Computed properties of Zr2PtNiSi4 (Pm)

The starting structure is that of NiSi (Pnma), with 1/2 of the Ni replaced by Zr and 1/4 of the Ni replaced by Pt in one ordered arrangement.

The geometry is from PBE (VASP, 450 eV cutoff) under symmetry constraints. Values from the machine-learned potential PET-OMat-S follow a separate relaxation.

Computing times, on virtual CPUs of a shared server
Method | k-points | One run
PBE (VASP) | 6×9×7 | 5.3 min on 1 CPU
r2SCAN (VASP) | 6×9×7 | 3.7 min on 8 CPUs
PET-OMat-S | n/a | under 1 s on 1 CPU
One run is the wall time to compute the 8-atom cell from scratch, at fixed geometry with those k-points, plus any analysis of its bands, orbitals and charges, which differs between methods.

The density of states is a broadened average over interpolated bands, and can be 20% or more from the value at the Fermi level itself. The properties listed below are for a state with no moment on Ni.

The crystal is monoclinic (Pm). Its primitive cell in POSCAR format:
Zr2PtNiSi4
1.0
0 0.0916 5.7894
-3.9759 0 0
0 -5.3064 0.0008
Si Ni Zr Pt
4 1 2 1
Direct
0.9927 0.5 0.6536
0.0955 0 0.3692
0.3869 0.5 0.8586
0.5096 0 0.1288
0.1522 0 0.8589
0.6633 0 0.6379
0.8443 0.5 0.1353
0.3554 0.5 0.3578

Property | PBE | PET-OMat-S
Formation energy (eV/atom) | −0.670 | −0.659
Volume per atom (Å³) | 15.27 | 15.27
Bulk modulus (GPa) | n/a | 145
Density of states at E_F (states/eV per atom) | 0.29 | n/a
Highest phonon at Γ (cm⁻¹) | 369 | 380

It has no band gap in PBE.

At 0 K, PBE finds no imaginary vibration at the zone centre.